Relaxed structures: Rh4InSe8

Films of Rh4InSe8 with (001) faces were cut to different thicknesses. Each has the bulk's composition, and bare surfaces. Indices refer to the conventional cell of the ordered crystal (F-43m). The in-plane lattice was held at the bulk's, and all atoms relaxed.

Rh4InSe8 (F-43m), relaxed in r2SCAN+D3(BJ)-ATM:
{"group": "F-43m", "cell": {"a": 10.55}, "sites": [["In", "4a", 0, 0, 0], ["Rh", "16e", 0.1206, 0.1206, 0.3794], ["Se", "16e", 0.112, 0.112, 0.612], ["Se", "16e", 0.1411, 0.1411, 0.1411]]}

The (001) surface of Rh4InSe8 (F-43m), 5.3 Å film, relaxed in r2SCAN:
13
Lattice="7.4973 0 0 0 7.4973 0 0 0 16.0037" pbc="T T F"
Se 0 1.498 6.391
Se 0 6 6.391
Se 3.749 1.464 6.701
Se 3.749 6.034 6.701
Rh 1.782 0 7.256
Rh 5.715 0 7.256
In 3.749 3.749 8.002
Rh 0 1.782 8.748
Rh 0 5.715 8.748
Se 1.464 3.749 9.303
Se 6.034 3.749 9.303
Se 1.498 0 9.613
Se 6 0 9.613

The (001) surface of Rh4InSe8 (F-43m), 5.3 Å film, relaxed in PBEsol:
13
Lattice="7.4502 0 0 0 7.4502 0 0 0 16.0037" pbc="T T F"
Se 0 1.478 6.39
Se 0 5.972 6.39
Se 3.725 1.434 6.712
Se 3.725 6.016 6.712
Rh 1.768 0 7.267
Rh 5.683 0 7.267
In 3.725 3.725 8.002
Rh 0 1.768 8.737
Rh 0 5.683 8.737
Se 1.434 3.725 9.292
Se 6.016 3.725 9.292
Se 1.478 0 9.614
Se 5.972 0 9.614

The (001) surface of Rh4InSe8 (F-43m), 5.3 Å film, relaxed in r2SCAN+D3(BJ)-ATM:
13
Lattice="7.4602 0 0 0 7.4602 0 0 0 16.0037" pbc="T T F"
Se 0 1.508 6.391
Se 0 5.953 6.391
Se 3.73 1.463 6.683
Se 3.73 5.997 6.683
Rh 1.771 0 7.253
Rh 5.689 0 7.253
In 3.73 3.73 8.002
Rh 0 1.771 8.751
Rh 0 5.689 8.751
Se 1.463 3.73 9.32
Se 5.997 3.73 9.32
Se 1.508 0 9.612
Se 5.953 0 9.612

The (001) surface of Rh4InSe8 (F-43m), 10.5 Å film, relaxed in r2SCAN:
26
Lattice="7.4973 0 0 0 7.4973 0 0 0 21.2716" pbc="T T F"
Se 3.749 1.569 6.446
Se 3.749 5.928 6.446
Se 0 1.627 6.839
Se 0 5.871 6.839
Rh 1.862 0 6.914
Rh 5.635 0 6.914
In 3.749 3.749 7.858
Se 1.671 0 9.257
Se 5.826 0 9.257
Rh 0 1.78 9.335
Rh 0 5.717 9.335
Se 1.636 3.749 9.455
Se 5.861 3.749 9.455
Se 0 2.113 11.816
Se 0 5.385 11.816
Rh 1.969 3.749 11.936
Rh 5.529 3.749 11.936
Se 3.749 2.077 12.015
Se 3.749 5.42 12.015
In 0 0 13.413
Rh 3.749 1.887 14.358
Se 2.122 3.749 14.433
Se 5.375 3.749 14.433
Rh 3.749 5.61 14.358
Se 2.18 0 14.826
Se 5.318 0 14.826

The (001) surface of Rh4InSe8 (F-43m), 10.5 Å film, relaxed in PBEsol:
26
Lattice="7.4502 0 0 0 7.4502 0 0 0 21.2716" pbc="T T F"
Se 3.725 1.532 6.485
Se 3.725 5.918 6.485
Se 0 1.609 6.87
Se 0 5.841 6.87
Rh 1.853 0 6.953
Rh 5.598 0 6.953
In 3.725 3.725 7.884
Se 1.662 0 9.29
Se 5.788 0 9.29
Rh 0 1.766 9.352
Rh 0 5.684 9.352
Se 1.599 3.725 9.468
Se 5.851 3.725 9.468
Se 0 2.126 11.803
Se 0 5.324 11.803
Rh 1.959 3.725 11.92
Rh 5.491 3.725 11.92
Se 3.725 2.063 11.982
Se 3.725 5.387 11.982
In 0 0 13.387
Rh 3.725 1.872 14.319
Rh 3.725 5.578 14.319
Se 2.116 3.725 14.402
Se 5.334 3.725 14.402
Se 2.193 0 14.787
Se 5.257 0 14.787

The (001) surface of Rh4InSe8 (F-43m), 10.5 Å film, relaxed in r2SCAN+D3(BJ)-ATM:
26
Lattice="7.4602 0 0 0 7.4602 0 0 0 21.2716" pbc="T T F"
Se 3.73 1.567 6.445
Se 3.73 5.893 6.445
Se 0 1.633 6.847
Se 0 5.828 6.847
Rh 1.853 0 6.921
Rh 5.607 0 6.921
In 3.73 3.73 7.864
Se 1.68 0 9.266
Se 5.78 0 9.266
Rh 0 1.77 9.341
Rh 0 5.69 9.341
Se 1.63 3.73 9.458
Se 5.83 3.73 9.458
Se 0 2.1 11.814
Se 0 5.361 11.814
Rh 1.96 3.73 11.931
Rh 5.5 3.73 11.931
Se 3.73 2.05 12.005
Se 3.73 5.41 12.005
In 0 0 13.408
Rh 3.73 1.877 14.35
Se 2.098 3.73 14.424
Se 5.363 3.73 14.424
Rh 3.73 5.583 14.35
Se 2.163 0 14.827
Se 5.297 0 14.827

The (001) surface of Rh4InSe8 (F-43m), 15.8 Å film, relaxed in r2SCAN:
39
Lattice="7.4973 0 0 0 7.4973 0 0 0 26.5395" pbc="T T F"
Se 3.749 1.568 6.431
Se 3.749 5.93 6.431
Se 0 1.619 6.802
Se 0 5.879 6.802
Rh 1.868 0 6.915
Rh 5.629 0 6.915
In 3.749 3.749 7.859
Se 1.686 0 9.255
Se 5.811 0 9.255
Rh 0 1.773 9.297
Rh 0 5.725 9.297
Se 1.639 3.749 9.44
Se 5.858 3.749 9.44
Se 0 2.126 11.776
Se 0 5.371 11.776
Rh 1.943 3.749 11.965
Rh 5.555 3.749 11.965
Se 3.749 2.092 12.116
Se 3.749 5.406 12.116
In 0 0 13.27
Se 2.092 3.749 14.424
Se 5.406 3.749 14.424
Rh 3.749 1.943 14.574
Rh 3.749 5.555 14.574
Se 2.126 0 14.763
Se 5.371 0 14.763
Se 3.749 1.639 17.099
Se 3.749 5.858 17.099
Rh 1.773 0 17.243
Rh 5.725 0 17.243
Se 0 1.686 17.285
Se 0 5.811 17.285
In 3.749 3.749 18.68
Rh 0 1.868 19.625
Rh 0 5.629 19.625
Se 1.619 0 19.737
Se 5.879 0 19.737
Se 1.568 3.749 20.109
Se 5.93 3.749 20.109

The (001) surface of Rh4InSe8 (F-43m), 15.8 Å film, relaxed in PBEsol:
39
Lattice="7.4502 0 0 0 7.4502 0 0 0 26.5395" pbc="T T F"
Se 3.725 1.53 6.497
Se 3.725 5.92 6.497
Se 0 1.602 6.846
Se 0 5.848 6.846
Rh 1.858 0 6.98
Rh 5.593 0 6.98
In 3.725 3.725 7.909
Se 1.676 0 9.315
Se 5.774 0 9.315
Rh 0 1.756 9.328
Rh 0 5.694 9.328
Se 1.604 3.725 9.477
Se 5.846 3.725 9.477
Se 0 2.138 11.777
Se 0 5.313 11.777
Rh 1.925 3.725 11.967
Rh 5.526 3.725 11.967
Se 3.725 2.083 12.129
Se 3.725 5.368 12.129
In 0 0 13.27
Se 2.083 3.725 14.411
Se 5.368 3.725 14.411
Rh 3.725 1.925 14.572
Rh 3.725 5.526 14.572
Se 2.138 0 14.762
Se 5.313 0 14.762
Se 3.725 1.604 17.062
Se 3.725 5.846 17.062
Rh 1.756 0 17.212
Rh 5.694 0 17.212
Se 0 1.676 17.224
Se 0 5.774 17.224
In 3.725 3.725 18.63
Rh 0 1.858 19.559
Rh 0 5.593 19.559
Se 1.602 0 19.693
Se 5.848 0 19.693
Se 1.53 3.725 20.043
Se 5.92 3.725 20.043

The (001) surface of Rh4InSe8 (F-43m), 15.8 Å film, relaxed in r2SCAN+D3(BJ)-ATM:
39
Lattice="7.4602 0 0 0 7.4602 0 0 0 26.5395" pbc="T T F"
Se 3.73 1.566 6.441
Se 3.73 5.894 6.441
Se 0 1.626 6.822
Se 0 5.834 6.822
Rh 1.858 0 6.932
Rh 5.602 0 6.932
In 3.73 3.73 7.875
Se 1.694 0 9.275
Se 5.766 0 9.275
Rh 0 1.763 9.314
Rh 0 5.697 9.314
Se 1.635 3.73 9.456
Se 5.826 3.73 9.456
Se 0 2.114 11.784
Se 0 5.347 11.784
Rh 1.932 3.73 11.971
Rh 5.528 3.73 11.971
Se 3.73 2.066 12.111
Se 3.73 5.394 12.111
In 0 0 13.27
Se 2.066 3.73 14.429
Se 5.394 3.73 14.429
Rh 3.73 1.932 14.568
Rh 3.73 5.528 14.568
Se 2.114 0 14.755
Se 5.347 0 14.755
Se 3.73 1.635 17.084
Se 3.73 5.826 17.084
Rh 1.763 0 17.225
Rh 5.697 0 17.225
Se 0 1.694 17.265
Se 0 5.766 17.265
In 3.73 3.73 18.664
Rh 0 1.858 19.607
Rh 0 5.602 19.607
Se 1.626 0 19.717
Se 5.834 0 19.717
Se 1.566 3.73 20.099
Se 5.894 3.73 20.099
